Relaxed structures: PdNi

In PdNi, every Pd atom was replaced by Ru or Pt. Each began in the structure of PdNi, and the atoms and the lattice relaxed within its symmetry.

RuNi (P-3m1), relaxed in PBEsol (VASP):
{"group": "P-3m1", "cell": {"a": 2.633, "c": 8.044}, "sites": [["Ni", "2d", "1/3", "2/3", 0.3803], ["Ru", "2d", "1/3", "2/3", 0.8704]]}
